Relaxed structures: ZrW2MoC4

In ZrW2MoC4, every C atom was replaced by Si or Ge. Each began in the structure of ZrW2MoC4, and the atoms and the lattice relaxed within its symmetry.

ZrW2MoC4 (C2/m), unstable to distortion according to a learned potential, relaxed in PBEsol (Quantum ESPRESSO):
{"group": "C2/m", "cell": {"a": 10.331, "b": 3.098, "c": 5.453, "beta": 99.55}, "sites": [["C", "4i", 0.1242, 0.5, 0.3778], ["C", "4i", 0.1357, 0, 0.872], ["Mo", "2c", 0, 0, 0.5], ["W", "4i", 0.2466, 0.5, 0.7276], ["Zr", "2b", 0, 0.5, 0]]}
